Relaxed structures: Ta3Ni

In Ta3Ni, a fraction x of the Ta atoms was replaced by V. Every composition used one cell of 8 atoms with 6 of these sites, and the atoms and the lattice relaxed.

Ta3Ni (Pm-3n), relaxed in SOGGA (VASP):
{"group": "Pm-3n", "cell": {"a": 5.031}, "sites": [["Ni", "2a", 0, 0, 0], ["Ta", "6c", 0, 0.5, 0.25]]}

Ta5VNi2 (P-4m2), relaxed in PBEsol (our DFT code):
{"group": "P-4m2", "cell": {"a": 5.011, "c": 4.908}, "sites": [["Ni", "2g", 0, 0.5, 0.2494], ["Ta", "1d", 0, 0, 0.5], ["Ta", "4k", 0.2496, 0.5, 0.7529], ["V", "1a", 0, 0, 0]]}

Ta5VNi2 (P-4m2), relaxed in SOGGA (VASP):
{"group": "P-4m2", "cell": {"a": 5.004, "c": 4.901}, "sites": [["Ni", "2g", 0, 0.5, 0.2494], ["Ta", "1d", 0, 0, 0.5], ["Ta", "4k", 0.2496, 0.5, 0.7529], ["V", "1a", 0, 0, 0]]}

TaV2Ni (Ama2), relaxed in PBEsol (our DFT code):
{"group": "Ama2", "cell": {"a": 4.718, "b": 6.798, "c": 6.754}, "sites": [["Ni", "4b", 0.25, 0.2514, 0.7505], ["Ta", "4b", 0.25, 0.3699, 0.376], ["V", "4a", 0, 0, 0.4955], ["V", "4b", 0.25, 0.1195, 0.128]]}

TaV2Ni (Ama2), relaxed in SOGGA (VASP):
{"group": "Ama2", "cell": {"a": 4.712, "b": 6.788, "c": 6.746}, "sites": [["Ni", "4b", 0.25, 0.2516, 0.7505], ["Ta", "4b", 0.25, 0.37, 0.376], ["V", "4a", 0, 0, 0.4957], ["V", "4b", 0.25, 0.1198, 0.1279]]}

TaV5Ni2 (P-4m2), relaxed in PBEsol (our DFT code):
{"group": "P-4m2", "cell": {"a": 4.662, "c": 4.752}, "sites": [["Ni", "2g", 0, 0.5, 0.2469], ["Ta", "1c", 0.5, 0.5, 0.5], ["V", "1b", 0.5, 0.5, 0], ["V", "4j", 0, 0.2486, 0.7568]]}

TaV5Ni2 (P-4m2), relaxed in SOGGA (VASP):
{"group": "P-4m2", "cell": {"a": 4.655, "c": 4.746}, "sites": [["Ni", "2g", 0, 0.5, 0.2468], ["Ta", "1c", 0.5, 0.5, 0.5], ["V", "1b", 0.5, 0.5, 0], ["V", "4j", 0, 0.2487, 0.7566]]}

V3Ni (Pm-3n), relaxed in r2SCAN (our DFT code):
{"group": "Pm-3n", "cell": {"a": 4.636}, "sites": [["Ni", "2a", 0, 0, 0], ["V", "6c", 0, 0.5, 0.25]]}

V3Ni (Pm-3n), relaxed in SOGGA (VASP):
{"group": "Pm-3n", "cell": {"a": 4.603}, "sites": [["Ni", "2a", 0, 0, 0], ["V", "6c", 0, 0.5, 0.25]]}
